Relaxed structures from a DFT study of interstitial O in MoSi2 (P6222)

They can include metastable forms and reference structures, such as a clean host or a free molecule. Learned potentials proposed many of the starting structures, and made any amorphous part.

A periodic cell (Mo54OSi108, charge -2), relaxed in r2SCAN:
163
Lattice="0 0 13.1544 13.7519 0 0 6.876 11.9095 0" pbc="T T T"
Mo 6.869 0.009 0.012
Mo 11.459 0.011 0.006
Si 4.58 1.294 0.015
Si 9.168 1.311 0.014
Si 13.75 1.299 0.004
Si 2.286 2.654 0.008
Si 6.877 2.668 0.013
Si 11.461 2.669 0.004
Mo 4.587 3.955 0.013
Mo 9.175 3.975 0.007
Mo 13.75 3.955 0.009
Si 6.89 5.266 0.013
Si 11.456 5.267 0
Si 16.045 5.257 0.01
Si 4.598 6.637 0.004
Si 9.169 6.639 0.004
Mo 6.892 7.944 0.012
Mo 11.445 7.939 0.011
Mo 16.044 7.942 0.007
Si 9.162 9.238 0.004
Si 13.727 9.241 0.02
Si 18.353 9.235 0.005
Si 6.88 10.608 0
Si 11.442 10.61 0.013
Si 16.039 10.625 0.015
Mo 9.161 11.901 0.008
Si 3.45 0.641 2.201
Si 8.039 0.647 2.208
Si 12.628 0.646 2.197
Mo 1.142 1.971 2.197
Mo 5.73 1.981 2.2
Mo 10.315 1.99 2.199
Si 3.418 3.308 2.199
Si 8.008 3.318 2.203
Si 12.583 3.316 2.196
Si 5.756 4.61 2.198
Si 10.336 4.618 2.197
Si 14.913 4.595 2.181
Mo 3.449 5.941 2.171
Mo 8.026 5.948 2.197
Mo 12.585 5.954 2.172
Si 5.725 7.288 2.188
Si 10.291 7.283 2.195
Si 14.867 7.279 2.168
Si 8.04 8.588 2.194
Si 12.606 8.581 2.196
Si 17.216 8.596 2.17
Mo 5.748 9.921 2.169
Mo 10.303 9.924 2.196
Mo 14.883 9.932 2.174
Si 7.997 11.254 2.196
Si 12.579 11.26 2.2
Si 17.176 11.276 2.186
Mo 14.86 5.91 4.307
Si 17.261 7.287 4.284
Si 14.82 8.585 4.283
Mo 17.231 9.957 4.307
Si 1.121 0.642 4.392
Si 5.711 0.64 4.391
Si 10.302 0.635 4.391
Mo 3.433 1.972 4.385
Mo 8.026 1.982 4.392
Mo 12.605 1.979 4.392
Si 5.753 3.313 4.387
Si 10.336 3.316 4.393
Si 14.91 3.319 4.387
Si 3.404 4.609 4.38
Si 8.006 4.613 4.394
Si 12.598 4.615 4.377
Mo 5.745 5.948 4.376
Mo 10.314 5.947 4.39
Si 8.041 7.286 4.388
Si 12.611 7.276 4.387
Si 5.724 8.592 4.377
Si 10.289 8.586 4.385
Mo 8.016 9.923 4.391
Mo 12.589 9.926 4.377
Si 14.939 11.25 4.4
Si 10.326 11.257 4.391
Si 19.479 11.252 4.382
Mo 16.037 7.942 6.225
Si 13.8 6.638 6.549
Si 18.307 9.213 6.548
Si 4.583 1.292 6.576
Si 9.17 1.275 6.585
Si 13.749 1.293 6.581
Si 2.295 2.681 6.582
Si 6.879 2.666 6.579
Si 11.462 2.666 6.583
Mo 4.59 3.947 6.552
Mo 9.171 3.967 6.582
Mo 13.757 3.963 6.593
Si 6.863 5.269 6.584
Si 11.474 5.273 6.569
Si 16.073 5.318 6.558
Si 4.549 6.596 6.564
Si 9.166 6.631 6.578
Mo 6.879 7.934 6.583
Mo 11.445 7.944 6.573
Si 9.161 9.238 6.578
Si 13.806 9.232 6.567
Si 16.023 10.487 6.605
Si 6.859 10.6 6.57
Si 11.467 10.6 6.579
Mo 9.162 11.902 6.583
Mo 13.753 11.902 6.576
Mo 18.33 11.9 6.603
O 16.194 7.467 8.32
Mo 12.611 5.965 8.748
Si 12.568 8.674 8.734
Si 3.449 0.645 8.774
Si 8.029 0.678 8.784
Si 12.615 0.651 8.771
Mo 1.145 1.974 8.773
Mo 5.732 1.977 8.776
Mo 10.316 2.004 8.782
Si 3.449 3.292 8.786
Si 8.01 3.32 8.775
Si 12.597 3.325 8.771
Si 5.76 4.592 8.787
Si 10.333 4.624 8.768
Si 14.971 4.629 8.761
Mo 8.021 5.947 8.768
Si 5.672 7.266 8.761
Si 10.287 7.29 8.765
Si 8.028 8.575 8.771
Si 17.169 8.786 8.829
Mo 10.298 9.926 8.771
Mo 19.457 9.914 8.763
Si 7.991 11.258 8.768
Si 12.573 11.283 8.79
Si 17.11 11.306 8.772
Mo 3.554 5.785 8.926
Mo 14.833 10.045 8.894
Si 14.633 7.42 8.973
Si 1.123 0.642 10.967
Si 5.698 0.646 10.983
Si 10.297 0.665 10.977
Mo 3.434 1.955 10.983
Mo 8.025 2 10.982
Mo 12.607 1.987 10.962
Si 5.764 3.314 10.979
Si 10.337 3.332 10.97
Si 14.912 3.314 10.96
Si 3.427 4.558 11.016
Si 8.004 4.621 10.972
Si 12.596 4.624 10.963
Mo 14.882 5.938 10.993
Mo 5.774 5.954 11.012
Mo 10.325 5.96 10.959
Si 8.038 7.28 10.969
Si 12.603 7.299 10.972
Si 17.245 7.277 10.993
Si 5.723 8.579 10.971
Si 10.288 8.591 10.969
Si 14.88 8.63 11.039
Mo 8.012 9.92 10.956
Mo 12.565 9.918 11.002
Mo 17.195 9.937 11.003
Si 10.325 11.254 10.973
Si 14.906 11.307 11.004
Si 19.5 11.26 10.967
Si 13.735 6.638 13.151

A periodic cell (Mo54OSi108, charge -2), relaxed in r2SCAN:
163
Lattice="0 0 13.1544 13.7519 0 0 6.876 11.9095 0" pbc="T T T"
Si 11.47 2.667 0.01
Mo 4.57 3.976 0.003
Mo 9.172 3.957 0.007
Si 6.877 5.258 0.004
Si 4.574 6.653 0
Mo 6.875 7.933 0.002
Si 18.337 9.243 0.006
Si 16.087 10.614 0.039
Mo 18.382 11.907 0.015
Si 9.252 1.287 0.066
Si 4.326 1.512 0.135
Si 6.898 2.646 0.059
Mo 7.193 0.033 0.281
Mo 10.356 9.94 2.134
Si 3.457 0.627 2.201
Si 12.646 0.651 2.212
Mo 10.38 2.002 2.24
Mo 14.895 1.99 2.192
Si 3.415 3.326 2.209
Si 8.013 3.322 2.215
Si 12.61 3.325 2.204
Si 5.758 4.623 2.204
Si 10.351 4.617 2.198
Si 14.918 4.625 2.189
Mo 3.444 5.959 2.195
Mo 8.033 5.956 2.189
Mo 12.615 5.958 2.186
Si 5.72 7.288 2.196
Si 10.317 7.289 2.179
Si 14.898 7.304 2.195
Si 8.055 8.585 2.188
Si 12.676 8.602 2.155
Si 17.216 8.592 2.211
Mo 5.749 9.914 2.203
Si 17.24 11.243 2.225
Si 8.004 11.262 2.181
Si 12.649 11.266 2.213
Si 8.194 0.652 2.311
Mo 5.708 2.032 2.25
Mo 14.995 9.887 2.279
Si 1.13 0.647 4.385
Si 5.715 0.643 4.384
Si 10.323 0.646 4.42
Mo 3.428 1.975 4.39
Mo 8.047 1.995 4.409
Mo 12.628 1.983 4.404
Si 5.755 3.327 4.397
Si 10.351 3.331 4.408
Si 14.921 3.319 4.388
Si 3.421 4.616 4.388
Si 8.012 4.623 4.392
Si 12.595 4.62 4.387
Mo 14.9 5.94 4.382
Mo 5.738 5.95 4.388
Mo 10.321 5.957 4.378
Si 8.049 7.288 4.381
Si 12.634 7.293 4.37
Si 17.221 7.286 4.39
Si 5.715 8.58 4.392
Si 10.31 8.592 4.362
Si 14.886 8.564 4.397
Mo 8.042 9.92 4.369
Mo 12.607 9.918 4.38
Mo 17.23 9.923 4.433
Si 14.95 11.247 4.418
Si 10.339 11.25 4.378
Si 19.507 11.254 4.402
Mo 11.465 -0.001 6.609
Si 4.578 1.286 6.562
Si 9.162 1.285 6.606
Si 13.751 1.285 6.582
Si 2.284 2.657 6.571
Si 6.871 2.663 6.584
Si 11.456 2.653 6.592
Mo 4.579 3.966 6.572
Mo 9.169 3.966 6.587
Mo 13.748 3.962 6.581
Si 6.871 5.258 6.585
Si 11.453 5.258 6.573
Si 16.042 5.262 6.573
Si 4.582 6.627 6.578
Si 9.161 6.622 6.573
Si 13.747 6.621 6.568
Mo 6.877 7.927 6.571
Mo 11.456 7.919 6.563
Mo 16.044 7.918 6.572
Si 9.158 9.221 6.556
Si 13.755 9.225 6.571
Si 18.343 9.223 6.592
Si 6.874 10.594 6.576
Si 11.449 10.595 6.558
Si 16.052 10.596 6.599
Mo 9.158 11.906 6.563
Mo 13.752 11.9 6.567
Si 3.443 0.634 8.745
Mo 5.722 1.977 8.742
Si 12.609 8.532 8.727
Mo 10.259 9.909 8.712
Si 12.563 11.229 8.718
Si 8.019 0.602 8.81
Si 12.615 0.633 8.777
Mo 10.289 1.971 8.793
Mo 14.879 1.976 8.759
Si 3.407 3.317 8.755
Si 7.994 3.294 8.782
Si 12.576 3.307 8.769
Si 5.737 4.597 8.782
Si 10.322 4.598 8.774
Si 14.911 4.612 8.757
Mo 3.432 5.946 8.766
Mo 8.006 5.932 8.773
Mo 12.595 5.926 8.757
Si 5.704 7.274 8.773
Si 10.279 7.269 8.754
Si 14.871 7.277 8.764
Si 8.028 8.57 8.756
Si 17.194 8.58 8.773
Mo 5.724 9.905 8.767
Mo 14.887 9.902 8.751
Si 7.993 11.245 8.755
Si 17.15 11.243 8.795
Mo 12.534 9.823 10.801
Si 1.096 0.639 10.943
Si 5.656 0.577 10.894
Mo 3.407 1.99 10.915
Si 14.892 3.323 10.932
Si 12.614 7.263 10.946
Si 10.269 8.563 10.928
Si 10.274 11.231 10.908
Si 10.256 0.612 10.992
Mo 7.967 1.936 10.991
Mo 12.594 1.978 10.956
Si 5.731 3.248 10.989
Si 10.327 3.303 10.975
Si 3.409 4.609 10.954
Si 7.976 4.583 10.972
Si 12.572 4.612 10.958
Mo 5.717 5.937 10.969
Mo 10.296 5.936 10.952
Mo 14.89 5.944 10.953
Si 8.023 7.27 10.957
Si 17.192 7.284 10.961
Si 5.692 8.575 10.961
Si 14.839 8.585 10.96
Mo 7.994 9.902 10.951
Mo 17.188 9.903 10.968
Si 19.483 11.246 10.96
Si 14.783 11.211 11.084
O 5.284 0.219 12.701
Si 11.373 10.547 13.018
Mo 2.222 0.006 13.133
Si 2.198 2.702 13.115
Si 9.171 6.629 13.146
Si 13.754 6.678 13.146
Mo 11.454 7.922 13.143
Si 9.14 9.219 13.136
Si 13.769 9.4 13.11
Si 6.865 10.595 13.15
Si 13.738 1.3 13.151
Mo 13.743 3.979 13.15
Si 11.457 5.276 13.15
Si 16.039 5.292 13.15
Mo 16.044 7.948 13.15

A periodic cell (Mo54OSi108), relaxed in r2SCAN:
163
Lattice="0 0 13.1544 13.7519 0 0 6.876 11.9095 0" pbc="T T T"
Mo 11.448 0 0.006
Si 4.618 1.28 0.026
Si 9.157 1.288 0.001
Si 2.329 2.691 0.037
Si 6.875 2.665 0.005
Mo 4.588 3.965 0.005
Mo 9.154 3.976 0
Mo 13.738 3.992 0.013
Si 6.871 5.261 0.003
Si 16.048 5.27 0.004
Si 4.582 6.628 0.005
Si 9.169 6.632 0.005
Si 13.747 6.648 0.004
Mo 6.873 7.918 0.008
Mo 16.043 7.934 0.003
Si 9.191 9.23 0.029
Si 13.761 9.233 0.006
Si 18.318 9.224 0.013
Si 6.836 10.472 0.008
Mo 13.769 11.899 0.002
Mo 9.324 11.834 0.128
Si 13.459 1.542 0.166
Si 3.511 0.62 2.237
Si 8.044 0.645 2.201
Si 12.615 0.607 2.233
Mo 5.747 1.979 2.207
Mo 10.307 1.986 2.19
Mo 14.901 1.996 2.215
Si 3.427 3.321 2.211
Si 8.006 3.317 2.198
Si 12.565 3.329 2.202
Si 5.754 4.611 2.199
Si 10.328 4.619 2.191
Si 14.922 4.624 2.199
Mo 3.436 5.952 2.197
Mo 8.019 5.951 2.195
Mo 12.6 5.958 2.196
Si 5.707 7.276 2.201
Si 10.303 7.288 2.199
Si 14.877 7.287 2.199
Si 8.047 8.576 2.205
Si 12.621 8.585 2.203
Si 17.203 8.577 2.205
Mo 5.724 9.903 2.214
Mo 10.347 9.896 2.218
Mo 14.902 9.917 2.197
Si 12.616 11.246 2.206
Si 17.16 11.25 2.196
Si 7.978 11.251 2.173
Si 1.124 0.636 4.384
Si 5.717 0.641 4.397
Si 10.293 0.645 4.387
Mo 3.445 1.983 4.391
Mo 8.026 1.981 4.391
Mo 12.601 1.979 4.384
Si 5.752 3.317 4.393
Si 10.329 3.319 4.383
Si 14.916 3.32 4.383
Si 3.418 4.618 4.393
Si 7.999 4.616 4.386
Si 12.584 4.619 4.388
Mo 5.73 5.949 4.39
Mo 10.314 5.95 4.383
Mo 14.9 5.952 4.39
Si 8.041 7.284 4.39
Si 12.628 7.288 4.389
Si 17.208 7.283 4.394
Si 5.703 8.574 4.393
Si 10.296 8.577 4.396
Si 14.88 8.583 4.392
Mo 8.022 9.919 4.386
Mo 12.621 9.919 4.405
Mo 17.187 9.918 4.393
Si 10.34 11.246 4.395
Si 19.498 11.246 4.404
Si 14.916 11.252 4.394
Si 4.584 1.295 6.584
Si 9.159 1.29 6.574
Si 13.745 1.297 6.573
Si 2.29 2.671 6.57
Si 6.873 2.666 6.58
Si 11.449 2.668 6.568
Mo 4.582 3.97 6.58
Mo 9.159 3.98 6.567
Mo 13.746 3.972 6.572
Si 6.874 5.267 6.58
Si 11.457 5.274 6.571
Si 16.04 5.27 6.585
Si 4.581 6.63 6.584
Si 9.165 6.631 6.577
Si 13.751 6.637 6.58
Mo 6.874 7.934 6.578
Mo 11.457 7.937 6.58
Mo 16.044 7.934 6.583
Si 9.167 9.236 6.577
Si 13.755 9.234 6.585
Si 18.332 9.232 6.585
Si 6.864 10.595 6.564
Si 11.462 10.607 6.584
Si 16.04 10.604 6.582
Mo 9.17 11.906 6.569
Mo 13.749 11.905 6.585
Mo 18.332 11.904 6.578
Mo 1.149 1.992 8.747
Mo 10.27 1.994 8.736
Si 12.552 3.342 8.741
Si 8.004 11.208 8.707
Si 3.453 0.647 8.778
Si 8.036 0.647 8.767
Si 12.615 0.634 8.764
Mo 5.728 1.982 8.77
Si 3.42 3.317 8.766
Si 7.998 3.316 8.762
Si 5.744 4.613 8.775
Si 10.318 4.63 8.753
Si 14.909 4.611 8.775
Mo 17.184 5.949 8.778
Mo 8.013 5.954 8.769
Mo 12.6 5.959 8.763
Si 5.705 7.284 8.772
Si 10.29 7.293 8.767
Si 14.878 7.284 8.775
Si 8.035 8.571 8.771
Si 12.626 8.583 8.769
Si 17.204 8.582 8.775
Mo 5.726 9.918 8.765
Mo 10.308 9.923 8.771
Mo 14.9 9.917 8.773
Si 12.583 11.26 8.777
Si 17.161 11.259 8.768
Si 1.069 0.61 10.772
Si 10.285 0.657 10.941
Mo 12.502 2.027 10.865
Si 10.296 3.33 10.918
Si 12.569 4.615 10.946
Si 5.706 0.637 10.969
Mo 3.448 1.972 10.979
Mo 8.015 1.983 10.965
Si 5.749 3.314 10.964
Si 14.91 3.297 10.981
Si 3.406 4.601 10.964
Si 7.991 4.617 10.957
Mo 14.891 5.945 10.969
Mo 5.726 5.951 10.967
Mo 10.302 5.959 10.955
Si 8.039 7.275 10.97
Si 12.624 7.285 10.958
Si 17.209 7.285 10.966
Si 5.706 8.587 10.963
Si 10.296 8.582 10.961
Si 14.875 8.583 10.962
Mo 8.023 9.904 10.964
Mo 12.611 9.913 10.958
Mo 17.188 9.922 10.966
Si 10.29 11.268 10.975
Si 14.916 11.258 10.957
Si 19.502 11.266 10.98
O 0.853 0.773 12.422
Si 11.362 2.714 13.09
Si 11.456 5.285 13.147
Mo 11.463 7.933 13.149
Si 11.505 10.577 13.153
Si 16.038 10.599 13.151

A periodic cell (Mo24OSi48), relaxed in r2SCAN:
73
Lattice="0 -7.9397 -6.5772 0 -7.9397 6.5772 -9.1679 0 -6.5772" pbc="T T T"
Si -8.032 -8.585 -10.933
Mo -8.023 -9.919 -8.744
Si -5.696 -8.594 -8.743
Si -8.049 -7.3 -8.74
Mo -5.715 -5.959 -8.75
Si -7.994 -4.644 -8.721
Si -6.881 -13.224 -6.564
Mo -9.153 -11.933 -6.567
Si -6.856 -10.642 -6.582
Si -4.572 -9.241 -6.564
Mo -6.843 -7.95 -6.583
Si -4.561 -6.638 -6.565
Si -6.837 -5.207 -6.608
Mo -9.16 -3.929 -6.565
Mo -2.28 -7.943 -6.539
Si -9.144 -6.617 -6.544
Si -6.835 -2.656 -6.547
Si -7.948 -9.005 -4.544
Mo -7.958 -5.744 -4.519
Si -5.693 -15.231 -4.354
Mo -8.013 -13.91 -4.359
Si -5.717 -12.575 -4.363
Si -3.398 -11.263 -4.372
Mo -5.702 -9.948 -4.385
Mo -1.142 -9.922 -4.359
Si -3.456 -8.587 -4.361
Si -5.701 -7.265 -4.399
Si -1.125 -7.297 -4.354
Mo -3.439 -5.956 -4.359
Si -5.733 -4.579 -4.384
Si -1.165 -4.644 -4.362
Si -3.416 -3.322 -4.367
Si -7.994 -3.25 -4.357
Mo -5.701 -1.966 -4.361
Si -8.013 -11.392 -4.319
O -8.452 -7.553 -3.843
Si -3.45 -15.233 -2.172
Mo -1.155 -13.881 -2.169
Si -3.409 -12.554 -2.179
Si -5.745 -11.258 -2.173
Si -1.161 -11.253 -2.177
Mo -3.428 -9.914 -2.171
Si -5.749 -8.587 -2.196
Si -1.131 -8.585 -2.179
Si -3.474 -7.297 -2.165
Mo -5.766 -5.984 -2.187
Mo -1.141 -5.97 -2.167
Si -8.005 -4.66 -2.189
Si -3.4 -4.621 -2.176
Si -5.754 -3.327 -2.182
Si -1.163 -3.336 -2.164
Mo -3.433 -1.99 -2.173
Mo -7.997 -9.976 -2.124
Si -8.067 -7.333 -2.06
Si -2.297 -13.214 0.021
Mo -4.55 -11.901 0.009
Si -2.27 -10.621 0.02
Si -4.575 -9.227 0.008
Si -0.029 -9.228 -0.011
Si -4.566 -6.631 0.024
Si -2.282 -5.268 0.022
Mo -4.575 -3.981 0.009
Si -2.271 -2.667 0.017
Si -0.001 -1.299 0.022
Si -0.002 -14.576 0.05
Mo -6.846 -7.937 0.063
Mo -2.263 -7.917 0.054
Mo -1.146 -9.988 2.211
Si -3.449 -8.597 2.214
Mo -3.438 -5.942 2.213
Si -1.143 -4.617 2.186
Si -1.13 -7.303 2.269
Si -1.132 -8.618 4.41

A periodic cell (Mo24OSi48), relaxed in HSE06:
73
Lattice="0 -7.9397 -6.5772 0 -7.9397 6.5772 -9.1679 0 -6.5772" pbc="T T T"
Si -8.064 -8.592 -10.969
Mo -8.037 -9.928 -8.757
Si -5.714 -8.597 -8.757
Si -8.057 -7.295 -8.761
Mo -5.739 -5.945 -8.756
Si -8.006 -4.625 -8.756
Mo -4.588 -11.896 -6.576
Si -6.871 -10.606 -6.572
Si -4.601 -9.235 -6.573
Mo -6.878 -7.937 -6.573
Mo -2.301 -7.926 -6.553
Si -4.595 -6.648 -6.569
Si -6.887 -5.262 -6.574
Mo -4.596 -3.951 -6.568
Si -6.855 -13.191 -6.545
Si -6.858 -2.665 -6.538
Mo -8.026 -13.873 -4.356
Si -5.742 -12.556 -4.369
Si -8.006 -11.259 -4.368
Si -3.439 -11.242 -4.386
Mo -5.742 -9.914 -4.379
Mo -1.157 -9.923 -4.364
Si -8.043 -8.64 -4.444
Si -3.475 -8.585 -4.373
Si -5.722 -7.278 -4.368
Mo -8.023 -5.94 -4.396
Mo -3.447 -5.941 -4.383
Si -5.746 -4.611 -4.375
Si -1.191 -4.605 -4.363
Si -8.015 -3.32 -4.361
Si -3.441 -3.305 -4.367
Si -5.681 -15.238 -4.341
Si -1.151 -7.319 -4.329
Mo -5.712 -2.005 -4.346
Si -8.112 -7.326 -2.391
Mo -1.264 -13.842 -2.274
Si -3.471 -15.216 -2.197
Si -3.454 -12.542 -2.223
Si -1.195 -11.26 -2.195
Si -5.764 -11.247 -2.181
Mo -8.022 -9.926 -2.18
Mo -3.455 -9.915 -2.189
Si -5.754 -8.571 -2.17
Si -1.135 -8.6 -2.169
Si -3.47 -7.286 -2.18
Mo -5.721 -5.966 -2.181
Mo -1.154 -5.954 -2.185
Si -8.019 -4.644 -2.159
Si -3.417 -4.615 -2.184
Si -5.768 -3.332 -2.176
Si -1.172 -3.304 -2.179
Mo -3.433 -1.971 -2.171
O -8.294 -7.136 -0.732
Si -2.393 -13.15 -0.051
Mo -0.016 -11.888 0.032
Si -2.287 -10.591 0.008
Si -4.553 -9.264 0.007
Si -0.022 -9.234 -0.008
Mo -2.282 -7.938 0.01
Si -4.558 -6.651 0.02
Si -0.001 -6.639 0.007
Si -2.304 -5.265 0.001
Mo -0.011 -3.97 0.013
Si -2.301 -2.666 0.011
Si -0.035 -1.393 0.021
Mo -6.734 -8.006 0.135
Si -0.292 -14.342 0.176
Mo -1.152 -9.913 2.196
Si -3.445 -8.588 2.207
Si -1.145 -7.286 2.204
Mo -3.475 -5.94 2.172
Si -1.196 -4.602 2.181
Si -1.129 -8.57 4.418

A periodic cell (Mo24OSi48, charge -2), relaxed in HSE06:
73
Lattice="0 -7.9397 -6.5772 0 -7.9397 6.5772 -9.1679 0 -6.5772" pbc="T T T"
Si -7.99 -8.499 -10.983
Mo -8.261 -5.908 -10.699
Mo -8.017 -9.945 -8.769
Si -5.713 -8.574 -8.802
Mo -5.713 -5.963 -8.764
Si -8.116 -7.322 -8.716
Si -8 -4.573 -8.732
Si -6.889 -13.223 -6.813
Mo -9.148 -11.939 -6.576
Si -6.853 -10.677 -6.555
Si -9.161 -9.274 -6.575
Si -4.58 -9.25 -6.614
Mo -6.867 -7.961 -6.575
Mo -2.277 -7.947 -6.581
Si -4.558 -6.652 -6.598
Si -6.878 -5.283 -6.579
Mo -9.15 -3.966 -6.568
Si -6.857 -2.668 -6.584
Si -9.141 -1.284 -6.569
Si -9.056 -14.57 -6.52
O -6.532 -13.505 -5.168
Si -5.736 -15.178 -4.461
Si -3.341 -11.241 -4.433
Mo -5.715 -9.939 -4.394
Mo -1.127 -9.934 -4.389
Si -8.033 -8.613 -4.388
Si -3.444 -8.593 -4.395
Si -5.7 -7.302 -4.413
Si -1.141 -7.272 -4.361
Mo -8.014 -5.968 -4.406
Mo -3.432 -5.968 -4.417
Si -5.736 -4.615 -4.397
Si -7.997 -3.286 -4.408
Si -3.416 -3.328 -4.389
Mo -5.721 -1.998 -4.391
Si -5.53 -12.449 -4.273
Si -8.042 -11.271 -4.35
Si -1.201 -4.641 -4.315
Si -8.031 -4.607 -2.277
Si -3.446 -15.246 -2.203
Mo -1.118 -13.907 -2.202
Si -3.386 -12.574 -2.194
Si -1.152 -11.266 -2.186
Si -5.764 -11.244 -2.153
Mo -3.409 -9.954 -2.217
Mo -8.041 -9.94 -2.208
Si -5.66 -8.613 -2.235
Si -1.133 -8.614 -2.19
Si -8.046 -7.319 -2.212
Si -3.43 -7.295 -2.187
Mo -5.691 -5.967 -2.244
Si -3.408 -4.635 -2.198
Si -5.737 -3.304 -2.198
Si -1.166 -3.329 -2.182
Mo -3.417 -1.968 -2.227
Mo -1.263 -5.993 -2.09
Mo -6.791 -8.039 -0.158
Mo -4.507 -3.906 -0.054
Si -2.268 -13.231 -0.002
Mo -4.569 -11.916 -0.005
Si -2.276 -10.623 0.005
Si -4.563 -9.268 -0.021
Mo -2.281 -7.996 0.032
Si -4.552 -6.685 -0.029
Si -0.007 -6.658 0.016
Si -2.312 -5.249 0.013
Si -2.263 -2.65 -0.031
Mo -1.142 -9.946 2.184
Si -3.472 -8.598 2.182
Si -1.118 -7.317 2.199
Mo -3.406 -5.962 2.192
Si -1.139 -4.636 2.19
Si -1.115 -8.602 4.392

A periodic cell (Mo24OSi48, charge -1, net moment 1 μB), relaxed in HSE06:
73
Lattice="0 -7.9397 -6.5772 0 -7.9397 6.5772 -9.1679 0 -6.5772" pbc="T T T"
Si -8.025 -8.594 -10.931
Mo -5.709 -5.957 -8.75
Mo -8.018 -9.925 -8.75
Si -5.698 -8.604 -8.744
Si -8.042 -7.309 -8.737
Si -7.989 -4.629 -8.736
Si -6.891 -13.222 -6.579
Mo -9.156 -11.932 -6.553
Si -6.861 -10.637 -6.585
Si -4.572 -9.252 -6.561
Mo -6.838 -7.975 -6.589
Si -9.118 -6.613 -6.554
Si -4.568 -6.649 -6.562
Si -6.809 -5.176 -6.638
Mo -9.161 -3.899 -6.6
Si -6.834 -2.633 -6.557
Si -9.161 -1.31 -6.551
Mo -2.288 -7.971 -6.512
Mo -7.871 -5.708 -4.59
Si -7.96 -8.943 -4.504
Si -5.696 -15.227 -4.356
Mo -8.013 -13.909 -4.354
Si -5.719 -12.577 -4.368
Si -3.384 -11.272 -4.369
Mo -5.708 -9.944 -4.384
Si -3.458 -8.595 -4.355
Si -5.706 -7.262 -4.406
Mo -3.44 -5.957 -4.359
Si -5.715 -4.566 -4.403
Si -1.163 -4.649 -4.361
Si -7.985 -3.27 -4.372
Si -3.421 -3.323 -4.364
Mo -5.699 -1.957 -4.369
Si -8.004 -11.371 -4.338
Mo -1.129 -9.936 -4.347
Si -1.119 -7.309 -4.348
O -8.562 -7.472 -3.885
Si -3.456 -15.239 -2.157
Si -3.412 -12.556 -2.176
Si -1.164 -11.276 -2.171
Si -5.737 -11.25 -2.181
Mo -7.985 -9.947 -2.155
Mo -3.417 -9.902 -2.17
Si -5.75 -8.576 -2.199
Si -1.119 -8.595 -2.168
Si -3.461 -7.295 -2.163
Mo -5.77 -5.986 -2.189
Mo -1.138 -5.975 -2.166
Si -8.037 -4.692 -2.23
Si -3.404 -4.627 -2.17
Si -5.763 -3.334 -2.188
Si -1.174 -3.342 -2.167
Mo -3.444 -1.999 -2.168
Mo -1.211 -13.907 -2.082
Si -8.09 -7.323 -2.099
Si -2.313 -13.204 0.034
Mo -4.545 -11.874 -0.001
Si -2.268 -10.614 0.023
Si -4.571 -9.223 0.001
Si -0.012 -9.242 0.007
Si -4.564 -6.626 0.024
Si -2.265 -5.257 0.036
Mo -4.575 -3.991 0.012
Si -2.265 -2.665 0.024
Si -0.003 -14.59 0.054
Mo -6.849 -7.931 0.055
Mo -2.244 -7.915 0.073
Mo -1.158 -9.997 2.223
Si -3.464 -8.611 2.217
Mo -3.433 -5.952 2.214
Si -1.075 -4.657 2.215
Si -1.195 -7.342 2.321
Si -1.143 -8.632 4.438

A periodic cell (Mo24OSi48), relaxed in DD-RSH-CAM:
73
Lattice="0 -7.9397 -6.5772 0 -7.9397 6.5772 -9.1679 0 -6.5772" pbc="T T T"
Si -8.062 -8.592 -10.969
Mo -8.037 -9.927 -8.758
Si -5.716 -8.597 -8.757
Si -8.056 -7.294 -8.761
Mo -5.74 -5.945 -8.757
Si -8.008 -4.626 -8.755
Mo -4.587 -11.896 -6.575
Si -6.87 -10.604 -6.572
Si -4.601 -9.236 -6.572
Mo -6.877 -7.936 -6.572
Mo -2.301 -7.927 -6.551
Si -4.594 -6.647 -6.569
Si -6.887 -5.263 -6.575
Mo -4.596 -3.951 -6.567
Si -6.856 -13.192 -6.545
Si -6.859 -2.663 -6.54
Mo -8.027 -13.873 -4.357
Si -5.74 -12.556 -4.369
Si -8.008 -11.259 -4.367
Si -3.44 -11.241 -4.386
Mo -5.742 -9.913 -4.379
Mo -1.157 -9.924 -4.364
Si -8.042 -8.641 -4.443
Si -3.473 -8.586 -4.373
Si -5.724 -7.277 -4.368
Mo -8.024 -5.94 -4.397
Mo -3.446 -5.941 -4.385
Si -5.745 -4.611 -4.375
Si -1.19 -4.605 -4.364
Si -8.016 -3.319 -4.362
Si -3.442 -3.304 -4.367
Si -5.683 -15.236 -4.341
Si -1.152 -7.319 -4.328
Mo -5.712 -2.003 -4.347
Si -8.109 -7.327 -2.388
Mo -1.26 -13.842 -2.272
Si -3.47 -15.216 -2.195
Si -3.454 -12.542 -2.222
Si -1.194 -11.259 -2.194
Si -5.764 -11.246 -2.18
Mo -8.023 -9.929 -2.181
Mo -3.455 -9.916 -2.189
Si -5.755 -8.572 -2.169
Si -1.136 -8.601 -2.169
Si -3.469 -7.285 -2.18
Mo -5.72 -5.963 -2.183
Mo -1.155 -5.954 -2.186
Si -8.019 -4.644 -2.16
Si -3.417 -4.615 -2.184
Si -5.767 -3.33 -2.176
Si -1.171 -3.304 -2.179
Mo -3.434 -1.972 -2.171
O -8.295 -7.137 -0.733
Si -2.393 -13.152 -0.051
Mo -0.016 -11.886 0.032
Si -2.287 -10.589 0.008
Si -4.555 -9.264 0.006
Si -0.023 -9.234 -0.008
Mo -2.283 -7.938 0.011
Si -4.559 -6.649 0.019
Si 0 -6.638 0.007
Si -2.304 -5.267 0.001
Mo -0.011 -3.971 0.015
Si -2.3 -2.665 0.011
Si -0.035 -1.393 0.021
Mo -6.736 -8.006 0.135
Si -0.29 -14.344 0.176
Mo -1.152 -9.913 2.195
Si -3.444 -8.588 2.207
Si -1.146 -7.286 2.204
Mo -3.473 -5.94 2.173
Si -1.194 -4.604 2.182
Si -1.13 -8.572 4.417
